Relaxed structures: K2HgGeI6

In K2HgGeI6, one I atom in 24 (next to 1 Ge) was replaced by Cl or Te. All runs used one cell of 40 atoms, in which the atoms and the lattice relaxed.

K2HgGeI6 (R3), relaxed in HSE06:
{"group": "R3", "cell": {"a": 8.31, "c": 24.537}, "sites": [["Ge", "3a", 0, 0, 0.2244], ["Hg", "3a", 0, 0, 0.7766], ["I", "9b", 0.0239, 0.6165, 0.9466], ["I", "9b", 0.0491, 0.3495, 0.7797], ["K", "3a", 0, 0, 0.0036], ["K", "3a", 0, 0, 0.5193]]}

Cl substituting for I (next to 1 Ge) in K2HgGeI6 (R3), 1 in 24, relaxed in HSE06:
40
Lattice="0.0754 9.5318 8.1848 -8.3 4.7424 -8.2388 -8.2426 -4.7956 8.1419" pbc="T T T"
K -8.228 9.514 -3.715
K -4.145 2.38 -3.602
K -12.438 2.317 -3.508
Ge -8.263 4.758 -2.74
I -6.802 2.886 -1.363
I -7.309 6.972 -1.426
I -10.616 4.449 -1.344
K -8.246 14.125 0.026
K -8.126 -0.023 0.125
I -14.024 0.111 2.607
Hg -12.382 2.276 2.582
I -13.419 4.801 2.613
I -9.866 7.281 2.593
I -9.673 2.015 2.74
I -1.414 2.034 2.74
Hg -4.111 2.454 2.716
I -5.188 4.941 2.721
Hg -8.285 9.495 2.677
I -9.334 12 2.757
I -5.721 0.241 2.869
I -5.579 9.154 2.856
K -8.318 4.779 4.608
Ge -12.24 6.94 5.364
Ge -8.321 0.007 5.478
Ge -4.094 7.111 5.502
Cl -10.952 5.25 6.41
I -11.253 9.124 6.743
I -10.726 -0.222 6.779
I -2.54 5.277 6.839
I -6.919 -1.924 6.87
I -7.433 2.21 6.872
I -14.539 6.555 6.857
I -6.417 6.681 6.92
I -3.235 9.339 6.877
K -12.253 2.808 8.07
K -4.15 2.442 8.236
I -9.886 2.624 10.908
Hg -8.18 4.754 10.9
I -9.252 7.258 10.901
I -5.492 4.379 11.043

Cl substituting for I (next to 1 Ge) in K2HgGeI6 (R3), 1 in 24, relaxed in PBEsol (doubtful: it relaxed to a cell whose proportions differ from the given one's by over 8%):
40
Lattice="0.0761 9.4028 7.3226 -8.2213 4.6934 -7.3888 -8.1147 -4.719 7.2654" pbc="T T T"
K -8.159 9.395 -3.561
K -12.29 2.311 -3.356
K -4.109 2.367 -3.431
Ge -8.166 4.704 -2.432
I -7.389 7.005 -1.127
I -6.537 2.977 -1.03
I -10.498 4.191 -1.021
Hg -12.225 2.272 2.125
Hg -8.201 9.376 2.188
I -14.043 0.263 2.332
Hg -4.047 2.438 2.261
I -13.063 4.864 2.328
I -9.94 7.291 2.277
I -4.959 4.985 2.448
I -9.566 1.795 2.48
I -1.41 1.793 2.474
I -9.015 11.951 2.474
I -5.818 0.37 2.599
I -5.549 8.838 2.604
K -8.217 4.731 3.957
Ge -12.094 6.89 4.799
Ge -8.197 -0.004 4.933
Ge -4.036 7.048 4.944
Cl -10.682 5.271 5.847
I -14.405 6.313 6.249
I -11.308 9.151 6.231
I -6.63 -1.812 6.344
I -10.584 -0.418 6.258
I -7.481 2.281 6.327
I -2.336 5.322 6.286
I -3.346 9.347 6.326
I -6.338 6.427 6.372
K -4.081 2.401 6.946
K -12.105 2.719 6.927
K -7.947 9.399 7.091
Hg -8.013 4.688 9.596
I -9.901 2.723 9.79
I -8.929 7.246 9.78
I -5.377 4.116 9.859
K -8.057 4.514 14.298

Cl substituting for I (next to 1 Ge) in K2HgGeI6 (R3), 1 in 24, relaxed in r2SCAN:
40
Lattice="0.078 9.5081 7.7396 -8.291 4.7481 -7.8137 -8.239 -4.8072 7.7238" pbc="T T T"
K -8.209 9.504 -3.606
K -4.134 2.372 -3.485
K -12.428 2.333 -3.403
Ge -8.242 4.755 -2.568
I -7.335 7.011 -1.274
I -6.711 2.926 -1.197
I -10.6 4.366 -1.178
K -8.237 14.088 -0.154
K -8.099 -0.019 -0.003
Hg -12.38 2.24 2.334
I -14.062 0.101 2.429
Hg -4.108 2.476 2.45
I -9.897 7.255 2.393
Hg -8.306 9.471 2.422
I -1.417 1.989 2.544
I -13.352 4.803 2.456
I -5.181 4.974 2.513
I -9.667 1.967 2.571
I -9.283 12.01 2.562
I -5.755 0.281 2.724
I -5.601 9.089 2.729
K -8.316 4.76 4.319
Ge -12.208 6.932 5.122
Ge -8.331 -0.021 5.236
Ge -4.09 7.092 5.26
Cl -10.857 5.295 6.184
I -10.738 -0.324 6.539
I -11.304 9.182 6.476
I -6.845 -1.917 6.612
I -7.51 2.225 6.621
I -2.459 5.29 6.575
I -14.521 6.459 6.59
I -3.311 9.366 6.626
I -6.414 6.569 6.671
K -12.236 2.781 7.574
K -4.161 2.416 7.653
Hg -8.148 4.728 10.219
I -9.232 7.237 10.244
I -9.912 2.629 10.361
I -5.469 4.299 10.443
